Relaxed structures: MgY2GeO6

In MgY2GeO6, every Y atom was replaced by Sc, La or Lu. Each began in the structure of MgY2GeO6, and the atoms and the lattice relaxed within its symmetry.

MgSc2GeO6 (R-3), relaxed in r2SCAN:
{"group": "R-3", "cell": {"a": 5.265, "c": 13.26}, "sites": [["Ge", "3b", 0, 0, 0.5], ["Mg", "3a", 0, 0, 0], ["O", "18f", 0.0282, 0.2989, 0.5871], ["Sc", "6c", 0, 0, 0.2855]]}

MgLa2GeO6 (R-3), relaxed in PBEsol:
{"group": "R-3", "cell": {"a": 5.512, "c": 13.259}, "sites": [["Ge", "3b", 0, 0, 0.5], ["La", "6c", 0, 0, 0.2508], ["Mg", "3a", 0, 0, 0], ["O", "18f", 0.0145, 0.4449, 0.2481]]}

MgLu2GeO6 (R-3), relaxed in r2SCAN:
{"group": "R-3", "cell": {"a": 5.391, "c": 12.93}, "sites": [["Ge", "3b", 0, 0, 0.5], ["Lu", "6c", 0, 0, 0.2679], ["Mg", "3a", 0, 0, 0], ["O", "18f", 0.0265, 0.4137, 0.252]]}

MgSc2GeO6 (R-3), held on the lattice of MgY2GeO6, relaxed in PBEsol:
{"group": "R-3", "cell": {"a": 5.425, "c": 12.866}, "sites": [["Ge", "3b", 0, 0, 0.5], ["Mg", "3a", 0, 0, 0], ["O", "18f", 0.0229, 0.2943, 0.5884], ["Sc", "6c", 0, 0, 0.2842]]}

MgSc2GeO6 (R-3), held on the lattice of MgY2GeO6, relaxed in r2SCAN:
{"group": "R-3", "cell": {"a": 5.422, "c": 12.886}, "sites": [["Ge", "3b", 0, 0, 0.5], ["Mg", "3a", 0, 0, 0], ["O", "18f", 0.0246, 0.2946, 0.5879], ["Sc", "6c", 0, 0, 0.2834]]}
